Relaxed structures: In2Al2AsPSb2

A uniaxial stress strained In2Al2AsPSb2 along [100]. Positive strain is tensile. Indices refer to the conventional cell of the ordered crystal (Pmm2). The atoms and the rest of the lattice relaxed, so that the only stress is the imposed one.

In2Al2AsPSb2 (Pmm2), -1.5% uniaxial strain along [100], relaxed in PBE (VASP):
{"group": "Pmm2", "cell": {"a": 4.237, "b": 4.366, "c": 12.367}, "sites": [["Al", "1d", 0.5, 0.5, 0.0146], ["Al", "1d", 0.5, 0.5, 0.5059], ["As", "1b", 0, 0.5, 0.6162], ["In", "1a", 0, 0, 0.2334], ["In", "1a", 0, 0, 0.7425], ["P", "1b", 0, 0.5, 0.1156], ["Sb", "1c", 0.5, 0, 0.3814], ["Sb", "1c", 0.5, 0, 0.8903]]}

In2Al2AsPSb2 (Pmm2), -3% uniaxial strain along [100], relaxed in PBE (VASP):
{"group": "Pmm2", "cell": {"a": 4.172, "b": 4.38, "c": 12.461}, "sites": [["Al", "1d", 0.5, 0.5, 0.0141], ["Al", "1d", 0.5, 0.5, 0.5052], ["As", "1b", 0, 0.5, 0.617], ["In", "1a", 0, 0, 0.2323], ["In", "1a", 0, 0, 0.7415], ["P", "1b", 0, 0.5, 0.1164], ["Sb", "1c", 0.5, 0, 0.3823], ["Sb", "1c", 0.5, 0, 0.8912]]}

In2Al2AsPSb2 (Pmm2), -4.5% uniaxial strain along [100], relaxed in PBE (VASP):
{"group": "Pmm2", "cell": {"a": 4.107, "b": 4.383, "c": 12.542}, "sites": [["Al", "1d", 0.5, 0.5, 0.0135], ["Al", "1d", 0.5, 0.5, 0.5046], ["As", "1b", 0, 0.5, 0.6176], ["In", "1a", 0, 0, 0.2317], ["In", "1a", 0, 0, 0.7408], ["P", "1b", 0, 0.5, 0.117], ["Sb", "1c", 0.5, 0, 0.383], ["Sb", "1c", 0.5, 0, 0.8918]]}

In2Al2AsPSb2 (Pmm2), -4.5% uniaxial strain along [100], other dimensions held, relaxed in PBE (VASP):
{"group": "Pmm2", "cell": {"a": 4.107, "b": 4.362, "c": 12.276}, "sites": [["Al", "1d", 0.5, 0.5, 0.0139], ["Al", "1d", 0.5, 0.5, 0.5048], ["As", "1b", 0, 0.5, 0.6174], ["In", "1a", 0, 0, 0.2313], ["In", "1a", 0, 0, 0.7407], ["P", "1b", 0, 0.5, 0.1169], ["Sb", "1c", 0.5, 0, 0.383], ["Sb", "1c", 0.5, 0, 0.892]]}
